Crystal record: Ba3LaY3O9 (R3)

Ba3LaY3O9 was built from Ba3Y4O9 (R3) by replacing 25% of the Y by La in an ordered pattern.

Method
VASP relaxed the cell in HSE06, with PBE PAW potentials (O, Y_sv, Ba_sv_GW, La), a 520 eV cutoff, Gaussian smearing of 0.02 eV, 25% exact exchange screened at 0.2 1/Å, and energies, forces and stresses corrected to twice the k-points along each axis by r2SCAN's change. A copy was also relaxed with r2SCAN (VASP) and the machine-learned potential SevenNet-l3i5.

Computing times, on virtual CPUs of a shared Intel Xeon server
Method | k-points | One run
HSE06 (VASP) | 2×2×2 | 6 min on 16 CPUs
r2SCAN (VASP) | 5×5×5 | 3.9 min on 12 CPUs
mBEEF (VASP) | 5×5×5 | 14 min on 2 CPUs
SevenNet-l3i5 | n/a | under 1 s on 1 CPU
One run is the wall time to compute the 16-atom cell from scratch, at fixed geometry with those k-points, plus any analysis of its bands, orbitals and charges, which differs between methods. Semilocal runs correct the energies, forces and stresses of HSE06 (VASP) for a coarse k-mesh, and a single run's time leaves them out.

The HSE06 k-mesh is coarse, which can put its gap about 0.1 eV off.

Structure
{"space_group": "R3 (No. 146, hexagonal axes)", "abc_angstrom": [6.111, 6.111, 26.172], "angles": [90, 90, 120], "sites": [["O", "9b", 0.0178, 0.612, 0.0353], ["O", "9b", 0.3385, 0.0946, 0.2473], ["O", "9b", 0.4389, 0.0132, 0.1396], ["La", "3a", 0, 0, 0.301], ["Y", "3a", 0, 0, 0.426], ["Y", "3a", 0, 0, 0.7415], ["Y", "3a", 0, 0, 0.8641], ["Ba", "3a", 0, 0, 0.9993], ["Ba", "3a", 0, 0, 0.1623], ["Ba", "3a", 0, 0, 0.562]]}

Stability
At 0 K, SevenNet-l3i5 finds no imaginary vibration in a supercell of 64 atoms.

Properties
Band gap (eV): HSE06 gives 5.05, r2SCAN gives 4.10
Formation energy (eV/atom): HSE06 gives −3.310, r2SCAN gives −3.476, SevenNet-l3i5 gives −3.134
Volume per atom (Å³): HSE06 gives 17.63, r2SCAN gives 17.76, SevenNet-l3i5 gives 18.26
Bulk modulus (GPa): SevenNet-l3i5 gives 99

In HSE06 the gap is direct; the valence edge is mainly O p.